Relaxed structures: In2Ge2O7

In In2Ge2O7, one In atom in 6 was replaced by Si or Pb. All runs used one cell of 33 atoms, in which the atoms and the lattice relaxed.

Si substituting for In in In2Ge2O7 (C2/m), 1 in 6, relaxed in PBE (VASP):
{"group": "C2", "cell": {"a": 13.21, "b": 8.695, "c": 7.456, "beta": 94.08}, "sites": [["Ge", "4c", 0.0846, 0.6845, 0.7745], ["Ge", "4c", 0.1004, 0.1431, 0.8744], ["Ge", "4c", 0.206, 0.1588, 0.4527], ["In", "2b", 0, 0.3712, 0.5], ["In", "4c", 0.1501, 0.4922, 0.164], ["In", "4c", 0.1983, 0.8781, 0.1718], ["O", "2a", 0, 0.0787, 0], ["O", "4c", 0.0014, 0.5297, 0.2782], ["O", "4c", 0.0443, 0.8542, 0.6664], ["O", "4c", 0.0538, 0.1494, 0.6408], ["O", "4c", 0.1098, 0.7012, 0.0121], ["O", "4c", 0.1233, 0.9969, 0.3935], ["O", "4c", 0.1492, 0.3277, 0.9366], ["O", "4c", 0.1506, 0.3397, 0.3948], ["O", "4c", 0.1939, 0.0004, 0.9254], ["O", "4c", 0.2049, 0.604, 0.7089], ["O", "4c", 0.2232, 0.6758, 0.338], ["Si", "2b", 0, 0.9786, 0.5]]}

Pb substituting for In in In2Ge2O7 (C2/m), 1 in 6, spin-polarized, relaxed in PBE (VASP):
{"group": "C2", "cell": {"a": 13.265, "b": 9.012, "c": 7.579, "beta": 92.48}, "sites": [["Ge", "4c", 0.0568, 0.6663, 0.7897], ["Ge", "4c", 0.1079, 0.1608, 0.8779], ["Ge", "4c", 0.2328, 0.1721, 0.4538], ["In", "2b", 0, 0.3558, 0.5], ["In", "4c", 0.1668, 0.4727, 0.1718], ["In", "4c", 0.1731, 0.8555, 0.1564], ["O", "2a", 0, 0.1432, 0], ["O", "4c", 0.0088, 0.5013, 0.2729], ["O", "4c", 0.0183, 0.83, 0.2382], ["O", "4c", 0.0607, 0.1687, 0.6544], ["O", "4c", 0.1156, 0.657, 0.0028], ["O", "4c", 0.1473, 0.7088, 0.6331], ["O", "4c", 0.1576, 0.331, 0.3973], ["O", "4c", 0.1727, 0.3255, 0.9458], ["O", "4c", 0.1728, 0.0079, 0.3768], ["O", "4c", 0.1777, 0.9961, 0.928], ["O", "4c", 0.2294, 0.6662, 0.3174], ["Pb", "2b", 0, 0.961, 0.5]]}
